Relaxed structures: CaCd2As2

Biaxial strain was applied to CaCd2As2 in the (0001) plane. Positive strain is tensile. The atoms and the rest of the lattice relaxed, so that the only stress is the imposed one.

CaCd2As2 (P-3m1), relaxed in PBE (VASP):
{"group": "P-3m1", "cell": {"a": 4.452, "c": 7.228}, "sites": [["As", "2d", "1/3", "2/3", 0.2351], ["Ca", "1a", 0, 0, 0], ["Cd", "2d", "1/3", "2/3", 0.634]]}

CaCd2As2 (P-3m1), relaxed in PBEsol+D3(BJ) (GPAW):
{"group": "P-3m1", "cell": {"a": 4.314, "c": 6.941}, "sites": [["As", "2d", "1/3", "2/3", 0.2317], ["Ca", "1a", 0, 0, 0], ["Cd", "2d", "1/3", "2/3", 0.6333]]}

CaCd2As2 (P-3m1), relaxed in PBEsol+D3 (SIESTA):
{"group": "P-3m1", "cell": {"a": 4.349, "c": 6.991}, "sites": [["As", "2d", "1/3", "2/3", 0.2309], ["Ca", "1a", 0, 0, 0], ["Cd", "2d", "1/3", "2/3", 0.6328]]}

CaCd2As2 (P-3m1), -0.5% biaxial strain in the (0001) plane, relaxed in PBE (VASP):
{"group": "P-3m1", "cell": {"a": 4.429, "c": 7.253}, "sites": [["As", "2d", "1/3", "2/3", 0.235], ["Ca", "1a", 0, 0, 0], ["Cd", "2d", "1/3", "2/3", 0.6334]]}

CaCd2As2 (P-3m1), -0.5% biaxial strain in the (0001) plane, relaxed in PBEsol+D3 (SIESTA):
{"group": "P-3m1", "cell": {"a": 4.328, "c": 7.016}, "sites": [["As", "2d", "1/3", "2/3", 0.231], ["Ca", "1a", 0, 0, 0], ["Cd", "2d", "1/3", "2/3", 0.632]]}

CaCd2As2 (P-3m1), -1% biaxial strain in the (0001) plane, relaxed in PBE (VASP):
{"group": "P-3m1", "cell": {"a": 4.407, "c": 7.278}, "sites": [["As", "2d", "1/3", "2/3", 0.2349], ["Ca", "1a", 0, 0, 0], ["Cd", "2d", "1/3", "2/3", 0.6328]]}

CaCd2As2 (P-3m1), -1% biaxial strain in the (0001) plane, relaxed in PBEsol+D3 (SIESTA):
{"group": "P-3m1", "cell": {"a": 4.306, "c": 7.045}, "sites": [["As", "2d", "1/3", "2/3", 0.231], ["Ca", "1a", 0, 0, 0], ["Cd", "2d", "1/3", "2/3", 0.6313]]}

CaCd2As2 (P-3m1), -1.5% biaxial strain in the (0001) plane, relaxed in PBE (VASP):
{"group": "P-3m1", "cell": {"a": 4.385, "c": 7.303}, "sites": [["As", "2d", "1/3", "2/3", 0.2349], ["Ca", "1a", 0, 0, 0], ["Cd", "2d", "1/3", "2/3", 0.6321]]}

CaCd2As2 (P-3m1), -1.5% biaxial strain in the (0001) plane, relaxed in PBEsol+D3(BJ) (GPAW):
{"group": "P-3m1", "cell": {"a": 4.25, "c": 7.02}, "sites": [["As", "2d", "1/3", "2/3", 0.2317], ["Ca", "1a", 0, 0, 0], ["Cd", "2d", "1/3", "2/3", 0.6307]]}

CaCd2As2 (P-3m1), -1.5% biaxial strain in the (0001) plane, relaxed in r2SCAN (GPAW):
{"group": "P-3m1", "cell": {"a": 4.34, "c": 7.271}, "sites": [["As", "2d", "1/3", "2/3", 0.2375], ["Ca", "1a", 0, 0, 0], ["Cd", "2d", "1/3", "2/3", 0.6315]]}

CaCd2As2 (P-3m1), -1.5% biaxial strain in the (0001) plane, relaxed in PBEsol+D3 (SIESTA):
{"group": "P-3m1", "cell": {"a": 4.284, "c": 7.073}, "sites": [["As", "2d", "1/3", "2/3", 0.2309], ["Ca", "1a", 0, 0, 0], ["Cd", "2d", "1/3", "2/3", 0.6305]]}

CaCd2As2 (P-3m1), -1.5% biaxial strain in the (0001) plane, other dimensions held, relaxed in PBE (VASP):
{"group": "P-3m1", "cell": {"a": 4.385, "c": 7.228}, "sites": [["As", "2d", "1/3", "2/3", 0.2337], ["Ca", "1a", 0, 0, 0], ["Cd", "2d", "1/3", "2/3", 0.6326]]}

CaCd2As2 (P-3m1), -1.5% biaxial strain in the (0001) plane, other dimensions held, relaxed in PBEsol+D3 (SIESTA):
{"group": "P-3m1", "cell": {"a": 4.284, "c": 6.99}, "sites": [["As", "2d", "1/3", "2/3", 0.2297], ["Ca", "1a", 0, 0, 0], ["Cd", "2d", "1/3", "2/3", 0.6314]]}
